GePb3 (Pmmn)

GePb3 was built from GeSi3 (Pmmn; itself made from Si by substitution) by replacing Si by Pb.

Method
Structure relaxed by r2SCAN in the program VASP. Relaxed separately: PBEsol (GPAW) and the machine-learned potential MACE-MPA-0.

Computing times, on virtual CPUs of a shared Intel Xeon server
Method | k-points | One run
r2SCAN (VASP) | 9×4×6 | not given
r2SCAN (GPAW) | 9×4×6 | 6.1 min on 8 CPUs
PBEsol (GPAW) | 9×4×6 | 3.3 min on 8 CPUs
TASK (VASP) | 9×4×6 | not given
HSE06 (VASP) | 8×4×6 | not given
HSE03 (VASP) | 5×3×4 | not given
MACE-MPA-0 | n/a | under 1 s on 1 CPU
One run is the wall time to compute the 8-atom cell from scratch, at fixed geometry with those k-points, plus any analysis of its bands, orbitals and charges, which differs between methods. HSE06 (VASP) takes its exact exchange from every second k-point along each axis.

A machine-learned potential finds that this structure, once disturbed, distorts and gains at least 145 meV per atom. The density of states is a broadened average over interpolated bands, and can be 20% or more from the value at the Fermi level itself.

Properties
Formation energy (eV/atom): r2SCAN gives 0.206, PBEsol gives 0.284, MACE-MPA-0 gives 0.277
Volume per atom (Å³): r2SCAN gives 36.79, PBEsol gives 35.92, MACE-MPA-0 gives 37.53
Bulk modulus (GPa): MACE-MPA-0 gives 28
Density of states at E_F (states/eV per atom): r2SCAN gives 0.23, PBEsol gives 0.24
Highest phonon at Γ (cm⁻¹): PBEsol gives 179, MACE-MPA-0 gives 162

It has no band gap in r2SCAN, and the states at the Fermi level are mainly Pb p. It has none in HSE06 either.

Stability
At 0 K, PBEsol finds no imaginary vibration at the zone centre. In r2SCAN it is unstable against its elements.

Structure
{"space_group": "Pmmn (No. 59, origin choice 1)", "abc_angstrom": [4.65, 9.422, 6.716], "angles": [90, 90, 90], "sites": [["Pb", "4e", 0, 0.244, 0.1388], ["Pb", "2b", 0, 0.5, 0.4087], ["Ge", "2a", 0, 0, 0.3601]]}